Relaxed structures: Pt6Ni5Zn

Films of Pt6Ni5Zn with (001) faces were cut to different thicknesses. Each has the bulk's composition, and bare surfaces. Indices refer to the conventional cell of the ordered crystal (Immm). On the tetragonal axes of the simpler crystal in which Ni and Zn aren't told apart, (001) is of the type {110}. The in-plane lattice was held at the bulk's, and all atoms relaxed.

Pt6Ni5Zn (Immm), spin-polarized, relaxed in r2SCAN (doubtful):
{"group": "Immm", "cell": {"a": 3.861, "b": 7.142, "c": 11.577}, "sites": [["Ni", "2a", 0, 0, 0], ["Ni", "4i", 0, 0, 0.333], ["Ni", "4j", 0, 0.5, 0.3314], ["Pt", "4h", 0, 0.2562, 0.5], ["Pt", "8l", 0, 0.2474, 0.1676], ["Zn", "2d", 0, 0.5, 0]]}

The (001) surface of Pt6Ni5Zn (Immm), 5.7 Å film, spin-polarized, relaxed in PBEsol:
12
Lattice="3.8224 0 0 0 7.151 0 0 0 16.8352" pbc="T T F"
Pt 1.911 1.79 6.548
Pt 1.911 5.361 6.548
Ni 0 0 6.565
Ni 0 3.576 6.613
Zn 1.911 0 8.418
Pt 0 1.8 8.418
Ni 1.911 3.576 8.418
Pt 0 5.351 8.418
Ni 0 3.576 10.222
Ni 0 0 10.27
Pt 1.911 1.79 10.287
Pt 1.911 5.361 10.287

The (001) surface of Pt6Ni5Zn (Immm), 5.7 Å film, spin-polarized, relaxed in r2SCAN (doubtful):
12
Lattice="3.8605 0 0 0 7.1421 0 0 0 16.8352" pbc="T T F"
Ni 0 0 6.527
Pt 1.93 1.771 6.524
Pt 1.93 5.371 6.524
Ni 0 3.571 6.55
Zn 1.93 0 8.418
Pt 0 1.821 8.418
Ni 1.93 3.571 8.418
Pt 0 5.321 8.418
Ni 0 0 10.308
Pt 1.93 1.771 10.311
Ni 0 3.571 10.285
Pt 1.93 5.371 10.311

The (001) surface of Pt6Ni5Zn (Immm), 11.4 Å film, spin-polarized, relaxed in PBEsol:
24
Lattice="3.8224 0 0 0 7.151 0 0 0 22.5533" pbc="T T F"
Pt 1.911 1.778 6.533
Pt 1.911 5.373 6.533
Ni 0 0 6.587
Ni 0 3.576 6.613
Zn 1.911 0 8.423
Pt 0 1.812 8.424
Ni 1.911 3.576 8.394
Pt 0 5.339 8.424
Ni 0 0 10.327
Pt 1.911 1.809 10.334
Ni 0 3.576 10.332
Pt 1.911 5.342 10.334
Ni 1.911 0 12.221
Pt 0 1.767 12.219
Ni 1.911 3.576 12.226
Pt 0 5.384 12.219
Pt 1.911 1.764 14.129
Zn 0 3.576 14.13
Pt 1.911 5.387 14.129
Ni 0 0 14.159
Ni 1.911 0 15.94
Pt 0 1.797 16.02
Ni 1.911 3.576 15.966
Pt 0 5.354 16.02

The (001) surface of Pt6Ni5Zn (Immm), 11.4 Å film, spin-polarized, relaxed in r2SCAN (doubtful):
24
Lattice="3.8605 0 0 0 7.1421 0 0 0 22.5533" pbc="T T F"
Ni 0 0 6.524
Pt 1.93 1.756 6.488
Ni 0 3.571 6.508
Pt 1.93 5.386 6.488
Zn 1.93 0 8.411
Pt 0 1.833 8.379
Ni 1.93 3.571 8.358
Pt 0 5.309 8.379
Ni 0 0 10.324
Pt 1.93 1.812 10.319
Ni 0 3.571 10.348
Pt 1.93 5.33 10.319
Ni 1.93 0 12.206
Pt 0 1.759 12.234
Ni 1.93 3.571 12.229
Pt 0 5.383 12.234
Zn 0 3.571 14.142
Ni 0 0 14.195
Pt 1.93 1.738 14.174
Pt 1.93 5.404 14.174
Ni 1.93 0 16.045
Ni 1.93 3.571 16.029
Pt 0 1.815 16.065
Pt 0 5.327 16.065

The (001) surface of Pt6Ni5Zn (Immm), 17.2 Å film, spin-polarized, relaxed in PBEsol:
36
Lattice="3.8224 0 0 0 7.151 0 0 0 28.2713" pbc="T T F"
Pt 1.911 1.777 6.536
Pt 1.911 5.374 6.536
Ni 0 0 6.583
Ni 0 3.576 6.615
Zn 1.911 0 8.424
Pt 0 1.809 8.425
Ni 1.911 3.576 8.391
Pt 0 5.342 8.425
Ni 0 0 10.334
Pt 1.911 1.812 10.328
Ni 0 3.576 10.33
Pt 1.911 5.339 10.328
Ni 1.911 0 12.221
Pt 0 1.775 12.212
Ni 1.911 3.576 12.235
Pt 0 5.376 12.212
Ni 0 0 14.136
Pt 1.911 1.749 14.136
Zn 0 3.576 14.136
Pt 1.911 5.402 14.136
Ni 1.911 3.576 16.036
Ni 1.911 0 16.051
Pt 0 1.775 16.059
Pt 0 5.376 16.059
Ni 0 0 17.937
Pt 1.911 1.812 17.943
Ni 0 3.576 17.941
Pt 1.911 5.339 17.943
Zn 1.911 0 19.848
Pt 0 1.809 19.846
Pt 0 5.342 19.846
Ni 1.911 3.576 19.88
Ni 0 0 21.688
Pt 1.911 1.777 21.735
Ni 0 3.576 21.656
Pt 1.911 5.374 21.735

The (001) surface of Pt6Ni5Zn (Immm), 17.2 Å film, spin-polarized, relaxed in r2SCAN (doubtful):
36
Lattice="3.8605 0 0 0 7.1421 0 0 0 28.2713" pbc="T T F"
Pt 1.93 1.746 6.448
Pt 1.93 5.396 6.448
Ni 0 0 6.482
Ni 0 3.571 6.469
Pt 0 1.833 8.341
Ni 1.93 3.571 8.309
Pt 0 5.309 8.341
Zn 1.93 0 8.382
Ni 0 0 10.294
Pt 1.93 1.817 10.282
Ni 0 3.571 10.308
Pt 1.93 5.325 10.282
Ni 1.93 0 12.177
Pt 0 1.768 12.193
Ni 1.93 3.571 12.214
Pt 0 5.374 12.193
Ni 0 0 14.136
Pt 1.93 1.736 14.136
Zn 0 3.571 14.136
Pt 1.93 5.407 14.136
Ni 1.93 0 16.095
Pt 0 1.768 16.078
Ni 1.93 3.571 16.057
Pt 0 5.374 16.078
Ni 0 0 17.977
Pt 1.93 1.817 17.99
Ni 0 3.571 17.963
Pt 1.93 5.325 17.99
Zn 1.93 0 19.889
Pt 0 1.833 19.93
Pt 0 5.309 19.93
Ni 1.93 3.571 19.962
Ni 0 0 21.789
Pt 1.93 1.746 21.824
Ni 0 3.571 21.802
Pt 1.93 5.396 21.824
